Relaxed structures: Ba2SrCl6

In Ba2SrCl6, one Sr atom in 4 was replaced by Sc or La. All runs used one cell of 36 atoms, in which the atoms and the lattice relaxed.

Ba2SrCl6 (Immm), relaxed in PBEsol:
{"group": "Immm", "cell": {"a": 5.041, "b": 7.135, "c": 15.075}, "sites": [["Ba", "4i", 0, 0, 0.3347], ["Cl", "4h", 0, 0.2615, 0.5], ["Cl", "8l", 0, 0.2444, 0.1624], ["Sr", "2a", 0, 0, 0]]}

Ba2SrCl6 (Immm), relaxed in r2SCAN:
{"group": "Immm", "cell": {"a": 5.115, "b": 7.24, "c": 15.293}, "sites": [["Ba", "4i", 0, 0, 0.3348], ["Cl", "4h", 0, 0.2618, 0.5], ["Cl", "8l", 0, 0.2442, 0.1622], ["Sr", "2a", 0, 0, 0]]}

Sc substituting for Sr in Ba2SrCl6 (Immm), 1 in 4, spin-polarized, relaxed in PBEsol:
{"group": "Fmm2", "cell": {"a": 10.031, "b": 29.903, "c": 14.184}, "sites": [["Ba", "8c", 0, 0.165, 0.9996], ["Ba", "8c", 0, 0.1672, 0.4996], ["Ba", "16e", 0.25, 0.0806, 0.2496], ["Cl", "8c", 0, 0.076, 0.883], ["Cl", "8c", 0, 0.0761, 0.1164], ["Cl", "8c", 0, 0.0802, 0.6229], ["Cl", "8c", 0, 0.0803, 0.3764], ["Cl", "8c", 0, 0.2496, 0.1298], ["Cl", "8c", 0, 0.2496, 0.8695], ["Cl", "8d", 0.2411, 0, 0.1129], ["Cl", "8d", 0.2415, 0, 0.8859], ["Cl", "16e", 0.2494, 0.1677, 0.8713], ["Cl", "16e", 0.2495, 0.1678, 0.1279], ["Sc", "4a", 0, 0, 0.9998], ["Sr", "4a", 0, 0, 0.4996], ["Sr", "8b", 0.25, 0.25, 0.2496]]}

La substituting for Sr in Ba2SrCl6 (Immm), 1 in 4, spin-polarized, relaxed in PBEsol:
{"group": "Fmmm", "cell": {"a": 10.072, "b": 14.219, "c": 30.199}, "sites": [["Ba", "8i", 0, 0, 0.1684], ["Ba", "8i", 0, 0, 0.3331], ["Ba", "16j", 0.25, 0.25, 0.0818], ["Cl", "16m", 0, 0.1192, 0.0818], ["Cl", "16m", 0, 0.1226, 0.4192], ["Cl", "16m", 0, 0.1308, 0.2505], ["Cl", "16o", 0.2492, 0.1162, 0], ["Cl", "32p", 0.2499, 0.1283, 0.1685], ["La", "4a", 0, 0, 0], ["Sr", "4b", 0, 0, 0.5], ["Sr", "8f", 0.25, 0.25, 0.25]]}

La substituting for Sr in Ba2SrCl6 (Immm), 1 in 4, spin-polarized, relaxed in r2SCAN:
{"group": "Fmmm", "cell": {"a": 10.228, "b": 14.438, "c": 30.66}, "sites": [["Ba", "8i", 0, 0, 0.1682], ["Ba", "8i", 0, 0, 0.3329], ["Ba", "16j", 0.25, 0.25, 0.0822], ["Cl", "16m", 0, 0.1198, 0.0821], ["Cl", "16m", 0, 0.1225, 0.4191], ["Cl", "16m", 0, 0.1309, 0.2504], ["Cl", "16o", 0.2496, 0.117, 0.5], ["Cl", "32p", 0.2498, 0.1282, 0.3312], ["La", "4a", 0, 0, 0], ["Sr", "4b", 0, 0, 0.5], ["Sr", "8f", 0.25, 0.25, 0.25]]}
